Crystal record: TiTa2Co9 (P4/mmm)

The starting structure is that of TaCo3 (Pm-3m), with 1/3 of the Ta replaced by Ti in one ordered arrangement.

PBEsol: plane-wave DFT (VASP), gave the structure
PET-OMat-S: machine-learned potential, relaxed for itself
LAK: meta-GGA DFT (VASP), relaxed for itself

Computing times, on virtual CPUs of a shared server
Method | k-points | Work | Runs | Total CPU time
PBEsol (VASP) | 9×9×3 | 5 cells of 12 atoms, relaxed | 29 | 2.1 h
LAK (VASP) | 9×9×3 | 5 cells of 12 atoms, relaxed | 22 | 7.3 h
PET-OMat-S | n/a | 5 cells of 12 atoms, relaxed, some with phonons and elastic constants | 55 | 0.3 min
This crystal was computed as one of a series. A total includes any relaxation, mostly from another method's geometry, and further runs for band edges, spin states, other properties or references, whose cells and meshes can differ.

The properties listed below are for a state with no moment on Co. The density of states is a broadened average over interpolated bands, and can be 20% or more from the value at the Fermi level itself. The k-mesh alone can make changes of about 3% in the density of states, so its trend here is hardly resolved.

Tetragonal, P4/mmm (No. 123), with a = 3.570 Å, c = 10.682 Å
Ti 1b (0, 0, 1/2)
Co 2f (0, 1/2, 0), 2h (1/2, 1/2, 0.1678), 4i (0, 1/2, 0.3372), 1d (1/2, 1/2, 1/2)
Ta 2g (0, 0, 0.1696)

At 0 K, PET-OMat-S finds no imaginary vibration in a supercell of 48 atoms.

Property | PBEsol | PET-OMat-S | LAK
Formation energy (eV/atom) | −0.282 | −0.250 | n/a
Volume per atom (Å³) | 11.34 | 11.82 | 12.02
Bulk modulus (GPa) | n/a | 217 | n/a
Density of states within 0.4 eV of E_F (states/eV per atom) | 1.15 | n/a | 0.75

It has no band gap in PBEsol, and the states at the Fermi level are mainly Co d.